Relaxed structures: CuAlO2

In CuAlO2, every Al atom was replaced by Sc, In or Au. Each began in the structure of CuAlO2, and the atoms and the lattice relaxed within its symmetry.

CuAlO2 (R-3m), relaxed in PBEsol (GPAW):
{"group": "R-3m", "cell": {"a": 2.857, "c": 17.013}, "sites": [["Al", "3b", 0, 0, 0.5], ["Cu", "3a", 0, 0, 0], ["O", "6c", 0, 0, 0.1097]]}

CuScO2 (R-3m), relaxed in AM05 (SIESTA):
{"group": "R-3m", "cell": {"a": 3.206, "c": 17.059}, "sites": [["Cu", "3a", 0, 0, 0], ["O", "6c", 0, 0, 0.1073], ["Sc", "3b", 0, 0, 0.5]]}

CuAuO2 (R-3m), unstable to distortion according to a learned potential, relaxed in AM05 (SIESTA):
{"group": "R-3m", "cell": {"a": 3.482, "c": 16.214}, "sites": [["Au", "3b", 0, 0, 0.5], ["Cu", "3a", 0, 0, 0], ["O", "6c", 0, 0, 0.1107]]}
